Computed properties of Hg2Cd3Se3Te2 (R3m)

Hg2Cd3Se3Te2 was built from Mg2Cd3Se3Te2 (R3m; itself made from CdSe by substitution) by replacing Mg by Hg.

How was it computed?
r2SCAN: meta-GGA DFT (VASP), gave the structure
PBEsol: plane-wave DFT (VASP), relaxed for itself
PET-OMat-S: machine-learned potential, relaxed for itself

Computing times, on virtual CPUs of a shared Intel Xeon server
Method | k-points | One run
r2SCAN (VASP) | 7×7×7 | 3.3 min on 6 CPUs
PBEsol (VASP) | 7×7×7 | 3.4 min on 2 CPUs
revTPSS (VASP) | 7×7×7 | 13 min on 4 CPUs
mBEEF (VASP) | 7×7×7 | 3.7 min on 4 CPUs
PET-OMat-S | n/a | under 1 s on 1 CPU
One run is the wall time to compute the 10-atom cell from scratch, at fixed geometry with those k-points, plus any analysis of its bands, orbitals and charges, which differs between methods.

Where are the atoms?
The crystal is trigonal (R3m). Its primitive cell in extended XYZ format, in Å:
10
Lattice="0 2.2376 -3.8756 0 -4.4752 0 -18.2245 0 2.5837" pbc="T T T"
Hg -18.127 -2.238 -1.292
Hg -11.201 0 0
Se -17.315 -2.238 1.292
Se -13.876 0 0
Se -2.6 0 0
Cd -14.648 -2.238 1.292
Cd -7.295 -2.238 -1.292
Cd -3.378 0 -2.584
Te -10.123 -2.238 -1.292
Te -6.227 0 -2.584

What does the calculation predict?
Method | Formation energy (eV/atom) | Volume per atom (Å³) | Bulk modulus (GPa)
r2SCAN | −0.475 | 31.61 | n/a
PBEsol | −0.345 | 30.81 | n/a
PET-OMat-S | −0.390 | 32.74 | 38

It has no band gap in r2SCAN.

What is known of its stability?
At 0 K, PET-OMat-S finds no imaginary vibration in a supercell of 40 atoms.